Relaxed structures: CdZnAs4

In CdZnAs4, every As atom was replaced by P, Sb or Bi. Each began in the structure of CdZnAs4, and the atoms and the lattice relaxed within its symmetry.

CdZnAs4 (F222), relaxed in vdW-DF-cx (SIESTA):
{"group": "F222", "cell": {"a": 4.599, "b": 10.893, "c": 11.334}, "sites": [["As", "16k", 0.1159, 0.1036, 0.3461], ["Cd", "4a", 0, 0, 0], ["Zn", "4d", 0.25, 0.25, 0.75]]}

CdZnP4 (F222), relaxed in vdW-DF-cx (SIESTA):
{"group": "F222", "cell": {"a": 4.362, "b": 10.297, "c": 10.905}, "sites": [["Cd", "4a", 0, 0, 0], ["P", "16k", 0.1167, 0.0964, 0.338], ["Zn", "4d", 0.25, 0.25, 0.75]]}

CdZnSb4 (F222), relaxed in r2SCAN (our DFT code):
{"group": "F222", "cell": {"a": 4.909, "b": 11.908, "c": 12.284}, "sites": [["Cd", "4a", 0, 0, 0], ["Sb", "16k", 0.1135, 0.1094, 0.3516], ["Zn", "4d", 0.25, 0.25, 0.75]]}

CdZnSb4 (F222), relaxed in vdW-DF-cx (SIESTA):
{"group": "F222", "cell": {"a": 4.947, "b": 11.88, "c": 12.161}, "sites": [["Cd", "4a", 0, 0, 0], ["Sb", "16k", 0.1154, 0.1114, 0.355], ["Zn", "4d", 0.25, 0.25, 0.75]]}

CdZnBi4 (F222), relaxed in vdW-DF-cx (SIESTA):
{"group": "F222", "cell": {"a": 5.12, "b": 12.243, "c": 12.422}, "sites": [["Bi", "16k", 0.1144, 0.1163, 0.3603], ["Cd", "4a", 0, 0, 0], ["Zn", "4d", 0.25, 0.25, 0.75]]}

CdZnP4 (F222), held on the lattice of CdZnAs4, relaxed in PBE (our DFT code):
{"group": "F222", "cell": {"a": 4.601, "b": 10.934, "c": 11.5}, "sites": [["Cd", "4a", 0, 0, 0], ["P", "16k", 0.1153, 0.0898, 0.3315], ["Zn", "4d", 0.25, 0.25, 0.75]]}

CdZnP4 (F222), held on the lattice of CdZnAs4, relaxed in vdW-DF-cx (SIESTA):
{"group": "F222", "cell": {"a": 4.597, "b": 10.892, "c": 11.332}, "sites": [["Cd", "4a", 0, 0, 0], ["P", "16k", 0.1161, 0.0916, 0.3343], ["Zn", "4d", 0.25, 0.25, 0.75]]}
